Orthorhombic C7F9N from first principles

This crystal was built from C7H9N (Fdd2) by replacing H by F.

We optimised the atoms and lattice with plane-wave r2SCAN+D3(BJ), keeping the symmetry. We then ran the hybrid HSE06+D3(BJ) on the result. For comparison we relaxed it with rVV10.

Computing times, on virtual CPUs of a shared AMD EPYC server
Method | k-points | One run
r2SCAN+D3(BJ) | 4×4×4 | 1.8 min on 2 CPUs
rVV10 | 4×4×4 | 2.6 min on 1 CPU
r2SCAN+D4 | 4×4×4 | 2.4 min on 8 CPUs
HSE06+D3(BJ) | 3×3×3 | 3.7 min on 2 CPUs
One run is the wall time to compute the 34-atom cell from scratch, at fixed geometry with those k-points, plus any analysis of its bands, orbitals and charges, which differs between methods. Semilocal runs correct the energies, forces and stresses of HSE06+D3(BJ) for a coarse k-mesh, and a single run's time leaves them out.

The formation energy's elemental references include diamond-cubic C. The HSE06+D3(BJ) k-mesh is coarse, which can put its gap about 0.05 eV off.

data_C7F9N
_symmetry_space_group_name_H-M 'Fdd2'
_symmetry_Int_Tables_number 43
_cell_length_a 15.252
_cell_length_b 15.814
_cell_length_c 7.009
_cell_angle_alpha 90
_cell_angle_beta 90
_cell_angle_gamma 90
loop_
_atom_site_label
_atom_site_fract_x
_atom_site_fract_y
_atom_site_fract_z
F1 0.2927 0.1089 0.2445
F2 0 0 0.1825
F3 0.0937 0.126 0.428
F4 0.0726 0.2109 0.6654
F5 0.2135 0.0774 0.7386
C1 0.0205 0.0701 0.6965
C2 0.2716 0.1771 0.1449
C3 0 0 0.995
C4 0.0388 0.1457 0.57
N1 0 0 0.6036

Method | Band gap (eV) | Formation energy (eV/atom) | Volume per atom (Å³)
r2SCAN+D3(BJ) | 4.84 | −1.161 | 12.43
HSE06+D3(BJ) | 5.79 | n/a | n/a
rVV10 | 4.35 | −1.098 | 12.35

In r2SCAN+D3(BJ) the gap is nearly direct; the valence edge is mainly C p and F p; the conduction edge is mainly C p and N p.